Relaxed structures: Hf2TiC3

In Hf2TiC3, every Ti atom was replaced by Zr or Ta. Each began in the structure of Hf2TiC3, and the atoms and the lattice relaxed within its symmetry.

Hf2ZrC3 (P-3m1), relaxed in LDA (Quantum ESPRESSO):
{"group": "P-3m1", "cell": {"a": 3.253, "c": 7.966}, "sites": [["C", "1b", 0, 0, 0.5], ["C", "2d", "1/3", "2/3", 0.8303], ["Hf", "2d", "1/3", "2/3", 0.3345], ["Zr", "1a", 0, 0, 0]]}

Hf2ZrC3 (P-3m1), held on the lattice of Hf2TiC3, relaxed in LDA (Quantum ESPRESSO):
{"group": "P-3m1", "cell": {"a": 3.174, "c": 7.737}, "sites": [["C", "1b", 0, 0, 0.5], ["C", "2d", "1/3", "2/3", 0.8304], ["Hf", "2d", "1/3", "2/3", 0.3345], ["Zr", "1a", 0, 0, 0]]}
